Relaxed structures: ZrSi

One point defect at a time was put into ZrSi: Zr vacancy; O interstitial; N interstitial. The perfect cell has 24 atoms. Its lattice was held, and the atoms relaxed.

A neutral Zr vacancy in ZrSi (Cmcm), 24-atom cell, relaxed in PBE (VASP):
{"group": "Amm2", "cell": {"a": 7.533, "b": 11.33, "c": 9.962}, "sites": [["Si", "2a", 0, 0, 0.4147], ["Si", "2b", 0.5, 0, 0.4163], ["Si", "4c", 0.2501, 0, 0.2547], ["Si", "4d", 0, 0.1648, 0.9138], ["Si", "4e", 0.5, 0.1691, 0.909], ["Si", "8f", 0.2425, 0.1607, 0.7533], ["Zr", "2b", 0.5, 0, 0.6914], ["Zr", "4c", 0.2518, 0, 0.9764], ["Zr", "4d", 0, 0.1645, 0.1904], ["Zr", "4e", 0.5, 0.1664, 0.1905], ["Zr", "8f", 0.2491, 0.167, 0.4767]]}

A neutral O interstitial in ZrSi (Cmcm), 24-atom cell, relaxed in PBE (VASP):
{"group": "Amm2", "cell": {"a": 7.533, "b": 11.33, "c": 9.962}, "sites": [["O", "2b", 0.5, 0, 0.419], ["Si", "2a", 0, 0, 0.7545], ["Si", "2b", 0.5, 0, 0.7492], ["Si", "4c", 0.2411, 0, 0.6023], ["Si", "4d", 0, 0.166, 0.2446], ["Si", "4e", 0.5, 0.1729, 0.2324], ["Si", "8f", 0.2474, 0.168, 0.0844], ["Zr", "2a", 0, 0, 0.0236], ["Zr", "2b", 0.5, 0, 0.0242], ["Zr", "4c", 0.2493, 0, 0.3131], ["Zr", "4d", 0, 0.1651, 0.5213], ["Zr", "4e", 0.5, 0.1675, 0.5174], ["Zr", "8f", 0.2493, 0.1688, 0.8117]]}

A neutral N interstitial in ZrSi (Cmcm), 24-atom cell, relaxed in PBE (VASP):
{"group": "Amm2", "cell": {"a": 7.533, "b": 11.33, "c": 9.962}, "sites": [["N", "2b", 0.5, 0, 0.4282], ["Si", "2a", 0, 0, 0.7523], ["Si", "2b", 0.5, 0, 0.7515], ["Si", "4c", 0.244, 0, 0.5988], ["Si", "4d", 0, 0.1654, 0.2447], ["Si", "4e", 0.5, 0.1727, 0.2337], ["Si", "8f", 0.247, 0.1667, 0.0843], ["Zr", "2a", 0, 0, 0.0226], ["Zr", "2b", 0.5, 0, 0.0235], ["Zr", "4c", 0.2548, 0, 0.3142], ["Zr", "4d", 0, 0.1647, 0.5219], ["Zr", "4e", 0.5, 0.1697, 0.5165], ["Zr", "8f", 0.2499, 0.1681, 0.8105]]}
